Crystal record: VFe2SnPb2 (Amm2)

VFe2SnPb2 was built from MnFe2Sn3 (Cmmm) by replacing Mn by V, then replacing 66.7% of the Sn by Pb in an ordered pattern.

r2SCAN: meta-GGA DFT (VASP), gave the structure
PBEsol: plane-wave DFT (VASP), relaxed for itself
PET-OMat-S: machine-learned potential, relaxed for itself
GAM: plane-wave DFT (VASP), at the r2SCAN geometry

Computing times, on virtual CPUs of a shared Intel Xeon server
Method | k-points | One run
r2SCAN (VASP) | 8×8×8 | not given
r2SCAN (GPAW) | 8×8×8 | 6.9 min on 8 CPUs
PBEsol (VASP) | 8×8×8 | not given
GAM (VASP) | 8×8×8 | not given
PET-OMat-S | n/a | under 1 s on 1 CPU
PBEsol+DMFT (w2dynamics) | 8×8×8 | not given
One run is the wall time to compute the 6-atom cell from scratch, at fixed geometry with those k-points, plus any analysis of its bands, orbitals and charges, which differs between methods. DMFT's k-points and times are for primitive cells, which can have fewer atoms, and one run covers its bands and all the iterations of its loop.

r2SCAN tends to overstate a metal's moments. GAM is a nonseparable gradient functional of the Minnesota family, made for molecules, including those with transition metals. The density of states is a broadened average over interpolated bands, and can be 20% or more from the value at the Fermi level itself. The spins were started parallel, and another order may lie lower.

data_VFe2SnPb2
_symmetry_space_group_name_H-M 'Amm2'
_symmetry_Int_Tables_number 38
_cell_length_a 4.566
_cell_length_b 5.426
_cell_length_c 9.854
_cell_angle_alpha 90
_cell_angle_beta 90
_cell_angle_gamma 90
loop_
_atom_site_label
_atom_site_fract_x
_atom_site_fract_y
_atom_site_fract_z
V1 0 0 0.9971
Fe1 0 0.2578 0.2517
Pb1 0 0 0.4988
Pb2 0.5 0 0.1629
Sn1 0.5 0 0.8377

Property | Method and value
Formation energy (eV/atom) | r2SCAN gives 0.201, PBEsol gives 0.212, PET-OMat-S gives 0.238
Spin moment per atom (μB) | r2SCAN gives 1.11, PBEsol gives 0.77, GAM gives 1.00
Volume per atom (Å³) | r2SCAN gives 20.34, PBEsol gives 19.03, PET-OMat-S gives 19.80
Bulk modulus (GPa) | PET-OMat-S gives 68
Density of states within 0.4 eV of E_F (states/eV per atom) | r2SCAN gives 0.58, PBEsol gives 0.87, GAM gives 0.83

It has no band gap in r2SCAN, and the states at the Fermi level are mainly Fe d and V d. Dynamical mean-field theory (PBEsol+DMFT in w2dynamics; U = 6.6 eV and J = 0.82 eV on Fe d; U = 4.9 eV and J = 0.64 eV on V d) describes the paramagnet at 600 K. Such results depend on U and J. The paramagnet is a bad metal, in which d electrons of Fe scatter too strongly to form quasiparticles, so it has no mass enhancement. It has unscreened d moments of up to 2.1 μB.

At 0 K, PET-OMat-S finds no imaginary vibration in a supercell of 48 atoms. In r2SCAN it is unstable against its elements.